Relaxed structures: CaRh3O4

One point defect at a time was put into CaRh3O4: O vacancy; Rh vacancy; Ca-on-Rh antisite. The perfect cell has 32 atoms. Its lattice was held, and the atoms relaxed.

CaRh3O4 (Pm-3n), relaxed in r2SCAN:
{"group": "Pm-3n", "cell": {"a": 5.68}, "sites": [["Ca", "2a", 0, 0, 0], ["O", "8e", 0.25, 0.25, 0.25], ["Rh", "6c", 0, 0.5, 0.25]]}

CaRh3O4 (Pm-3n), relaxed in PBEsol:
{"group": "Pm-3n", "cell": {"a": 5.643}, "sites": [["Ca", "2a", 0, 0, 0], ["O", "8e", 0.25, 0.25, 0.25], ["Rh", "6c", 0, 0.5, 0.25]]}

A neutral O vacancy in CaRh3O4 (Pm-3n), 32-atom cell, relaxed in r2SCAN:
{"group": "R32", "cell": {"a": 8.033, "c": 19.677}, "sites": [["Ca", "6c", 0, 0, 0.1256], ["Ca", "6c", 0, 0, 0.3697], ["O", "3a", 0, 0, 0], ["O", "6c", 0, 0, 0.2481], ["O", "9d", 0, 0.5014, 0], ["O", "9e", 0, 0.4903, 0.5], ["O", "18f", 0.0056, 0.5032, 0.2499], ["Rh", "9d", 0, 0.2509, 0], ["Rh", "9e", 0, 0.2178, 0.5], ["Rh", "18f", 0.0028, 0.7497, 0.751]]}

A neutral O vacancy in CaRh3O4 (Pm-3n), 32-atom cell, relaxed in PBEsol:
{"group": "R32", "cell": {"a": 7.981, "c": 19.548}, "sites": [["Ca", "6c", 0, 0, 0.1303], ["Ca", "6c", 0, 0, 0.3743], ["O", "3b", 0, 0, 0.5], ["O", "6c", 0, 0, 0.2519], ["O", "9d", 0, 0.4904, 0], ["O", "9e", 0, 0.5014, 0.5], ["O", "18f", 0.0056, 0.5026, 0.7498], ["Rh", "9d", 0, 0.2159, 0], ["Rh", "9e", 0, 0.251, 0.5], ["Rh", "18f", 0.0026, 0.7493, 0.2511]]}

A neutral Rh vacancy in CaRh3O4 (Pm-3n), 32-atom cell, relaxed in r2SCAN:
{"group": "I-42m", "cell": {"a": 8.033, "c": 11.36}, "sites": [["Ca", "8i", 0.2407, 0.2407, 0.383], ["O", "8f", 0, 0.2518, 0], ["O", "8g", 0, 0.2631, 0.5], ["O", "16j", 0.001, 0.2487, 0.7522], ["Rh", "2a", 0, 0, 0], ["Rh", "4e", 0, 0, 0.2365], ["Rh", "16j", 0.1242, 0.3735, 0.6263]]}

A neutral Rh vacancy in CaRh3O4 (Pm-3n), 32-atom cell, relaxed in PBEsol:
{"group": "I-42m", "cell": {"a": 7.981, "c": 11.286}, "sites": [["Ca", "8i", 0.241, 0.241, 0.3829], ["O", "8f", 0, 0.2517, 0], ["O", "8g", 0, 0.2629, 0.5], ["O", "16j", 0.001, 0.2487, 0.7522], ["Rh", "2a", 0, 0, 0], ["Rh", "4e", 0, 0, 0.2359], ["Rh", "16j", 0.1244, 0.3732, 0.6262]]}

A neutral Ca-on-Rh antisite in CaRh3O4 (Pm-3n), 32-atom cell, relaxed in r2SCAN:
{"group": "I-42m", "cell": {"a": 8.033, "c": 11.36}, "sites": [["Ca", "2b", 0, 0, 0.5], ["Ca", "8i", 0.2458, 0.2458, 0.8759], ["O", "8f", 0, 0.2502, 0], ["O", "8g", 0, 0.2666, 0.5], ["O", "16j", 0.0008, 0.2487, 0.2511], ["Rh", "2a", 0, 0, 0], ["Rh", "4e", 0, 0, 0.2421], ["Rh", "16j", 0.1222, 0.3746, 0.1267]]}

A neutral Ca-on-Rh antisite in CaRh3O4 (Pm-3n), 32-atom cell, relaxed in PBEsol:
{"group": "I-42m", "cell": {"a": 7.981, "c": 11.286}, "sites": [["Ca", "2b", 0, 0, 0.5], ["Ca", "8i", 0.2456, 0.2456, 0.8761], ["O", "8f", 0, 0.25, 0], ["O", "8g", 0, 0.2678, 0.5], ["O", "16j", 0.0006, 0.2487, 0.2513], ["Rh", "2a", 0, 0, 0], ["Rh", "4e", 0, 0, 0.2435], ["Rh", "16j", 0.1223, 0.3744, 0.1269]]}
